Relaxed structures: SrCaZr2Al8

One point defect at a time was put into SrCaZr2Al8: Al-on-Zr antisite (next to 12 Al, 1 Sr and 3 Zr); Al interstitial. The perfect cell has 36 atoms. Its lattice was held, and the atoms relaxed.

SrCaZr2Al8 (Cm), relaxed in PBEsol:
{"group": "Cm", "cell": {"a": 9.426, "b": 5.442, "c": 9.575, "beta": 109.16}, "sites": [["Al", "2a", 0.059, 0, 0.6708], ["Al", "2a", 0.0656, 0.5, 0.2033], ["Al", "2a", 0.3124, 0.5, 0.4371], ["Al", "2a", 0.3128, 0, 0.9384], ["Al", "4b", 0.3059, 0.2469, 0.6708], ["Al", "4b", 0.3189, 0.2467, 0.2034], ["Ca", "2a", 0.0012, 0, 0.0034], ["Sr", "2a", 0.1257, 0.5, 0.8772], ["Zr", "2a", 0.1266, 0, 0.3799], ["Zr", "2a", 0.4972, 0, 0.4915]]}

A neutral Al-on-Zr antisite (next to 12 Al, 1 Sr and 3 Zr) in SrCaZr2Al8 (Cm), 36-atom cell, relaxed in PBEsol:
36
Lattice="-8.1628 4.7128 0 -8.1628 -4.7128 0 2.7209 1.5709 9.0448" pbc="T T T"
Ca -5.459 -0.01 0.045
Ca -8.169 -4.683 0.051
Ca -10.861 -0.02 0.051
Al -9.523 -2.357 1.797
Al -6.815 -2.358 1.841
Al -8.171 -0.01 1.841
Al -2.741 -0.016 1.818
Al -4.105 2.347 1.818
Al -13.582 -0.025 1.855
Al -12.218 2.356 1.85
Al -9.533 2.389 1.855
Al -6.79 2.38 1.85
Zr -10.827 -0.033 3.467
Zr -5.496 -0.031 3.452
Zr 0 0.066 3.467
Al -13.53 1.531 3.969
Al -2.793 1.53 3.951
Al -8.16 1.655 3.969
Al -8.184 -1.583 4.213
Zr -2.72 -1.568 4.472
Zr -5.439 3.142 4.472
Al -5.388 -1.564 6.078
Al -1.387 0.741 6.08
Al -12.199 0.765 6.093
Al -9.547 0.828 6.084
Al -6.77 0.829 6.078
Al -4.121 0.762 6.086
Al -2.773 3.141 6.08
Al -8.158 3.191 6.093
Al -6.777 5.457 6.084
Sr -8.166 -1.573 7.76
Sr -10.874 3.136 7.967
Sr -5.442 3.153 7.967
Al -10.864 -0.013 8.494
Al -5.462 -0.011 8.484
Al -0.002 0.023 8.494

A neutral Al interstitial in SrCaZr2Al8 (Cm), 36-atom cell, relaxed in PBEsol:
37
Lattice="-8.1628 4.7128 0 -8.1628 -4.7128 0 2.7209 1.5709 9.0448" pbc="T T T"
Ca -10.838 -0.006 0.973
Al -6.802 -2.404 1.818
Al -8.004 -0.078 1.784
Al -2.734 -0.024 1.818
Al -6.784 2.335 1.784
Al -9.484 2.485 1.784
Al -9.455 -2.449 1.867
Al -4.1 -2.299 1.867
Al -13.673 -0.058 1.88
Al -4.138 2.278 1.88
Zr -5.419 -0.053 3.363
Zr -0.007 -0.002 3.363
Zr -11.002 -0.101 3.629
Al -8.236 1.497 3.798
Al -13.614 1.542 3.963
Al -2.722 1.529 3.963
Zr -8.17 -1.631 4.434
Zr -10.911 3.117 4.434
Zr -5.448 3.106 4.454
Al -6.696 0.672 5.716
Al -8.18 3.242 5.716
Al -9.633 0.69 5.83
Al -5.431 -1.595 6.074
Al -12.263 0.748 6.124
Al -4.084 0.72 6.077
Al -1.348 0.759 6.073
Al 1.33 0.767 6.077
Al -2.735 3.096 6.124
Al -8.099 1.575 7.514
Sr -8.161 -1.573 7.931
Sr -10.856 3.096 7.931
Sr -5.451 3.104 7.904
Al -10.792 0.02 8.547
Al -5.535 0.027 8.518
Al -8.158 4.571 8.518
Ca -2.702 1.536 9.026
Ca -5.434 6.269 9.026
